RuNi3GeSi3 (R3)

This crystal was modelled from RuCo3GeSi3 (R3; itself made from CoSi by substitution) by replacing Co by Ni.

We optimised the atoms and lattice with plane-wave PBEsol in Quantum ESPRESSO, keeping the symmetry. For comparison we relaxed it with the machine-learned potential MACE-MPA-0 and r2SCAN (VASP).

Computing times, on virtual CPUs of a shared Intel Xeon server
Method | k-points | One run
PBEsol (Quantum ESPRESSO) | 9×9×9 | 2 min on 6 CPUs
r2SCAN (VASP) | 9×9×9 | not given
MACE-MPA-0 | n/a | under 1 s on 1 CPU
One run is the wall time to compute the 8-atom cell from scratch, at fixed geometry with those k-points, plus any analysis of its bands, orbitals and charges, which differs between methods.

The properties listed below are for a state with no moment on Ni. The density of states is a broadened average over interpolated bands, and can be 20% or more from the value at the Fermi level itself.

Property | PBEsol | MACE-MPA-0 | r2SCAN
Formation energy (eV/atom) | −0.512 | −0.444 | −0.407
Volume per atom (Å³) | 11.82 | 12.10 | 11.90
Bulk modulus (GPa) | n/a | 180 | n/a
Density of states at E_F (states/eV per atom) | 0.36 | n/a | 0.33
Highest phonon at Γ (cm⁻¹) | n/a | 326 | n/a

It has no band gap in PBEsol.

At 0 K, local-orbital PBEsol in the program CP2K finds no imaginary vibration at the zone centre.

The crystal is trigonal (R3). Its primitive cell in extended XYZ format, in Å:
8
Lattice="-3.1921 -1.843 2.6798 3.1921 -1.843 2.6798 0 3.686 2.6798" pbc="T T T"
Si -2.232 -0.594 3.571
Si 0.602 2.23 3.571
Si 1.631 -1.636 3.571
Ni 2.283 0.575 4.437
Ni -0.644 -2.265 4.437
Ni -1.639 1.69 4.437
Ge 0 0 5.296
Ru 0 0 2.838